IrNiCuAl3 (Cmcm)

This crystal was built from RuNiCuAl3 (Cmcm; itself made from RuAl2 by substitution) by replacing Ru by Ir.

How was it computed?
Our DFT code relaxed the cell in r2SCAN, with our DFT code's soft PAW datasets, plane waves to 500 eV, Gaussian smearing of 0.1 eV. A copy was also relaxed with PBEsol (our DFT code) and the machine-learned potential SevenNet-0.

Computing times, on virtual CPUs of a shared Intel Xeon (Granite Rapids) server
Method | k-points | One run
r2SCAN (our DFT code) | 8×8×4 | 89 s on 2 CPUs
r2SCAN (VASP) | 8×8×4 | not given
PBEsol (our DFT code) | 8×8×4 | 1.7 min on 1 CPU
r2SCAN+rVV10 (our DFT code) | 8×8×4 | 4.6 min on 1 CPU
SevenNet-0 | n/a | under 1 s on 1 CPU
One run is the wall time to compute the 12-atom cell from scratch, at fixed geometry with those k-points, plus any analysis of its bands, orbitals and charges, which differs between methods.

A machine-learned potential finds that this structure, once disturbed, distorts and gains at least 135 meV per atom. The properties listed below are for a state with no moment on Ni. The density of states is a broadened average over interpolated bands, and can be 20% or more from the value at the Fermi level itself.

Where are the atoms?
Orthorhombic, Cmcm (No. 63), with a = 4.308 Å, b = 8.324 Å, c = 8.749 Å
Al 8f (0, 0.663, 0.013), 4c (0, 0.148, 1/4)
Ni 4c (0, 0.189, 3/4)
Cu 4c (0, 0.480, 1/4)
Ir 4a (0, 0, 0)

What is known of its stability?
At 0 K, PBEsol finds it unstable, with imaginary vibration at the zone centre (down to 86i cm⁻¹).

What does the calculation predict?
Property | r2SCAN | PBEsol | SevenNet-0
Formation energy (eV/atom) | −0.481 | −0.443 | −0.563
Volume per atom (Å³) | 13.07 | 13.04 | 13.51
Density of states within 0.4 eV of E_F (states/eV per atom) | 0.38 | 0.42 | n/a
Highest phonon at Γ (cm⁻¹) | n/a | 406 | 357

It has no band gap in r2SCAN.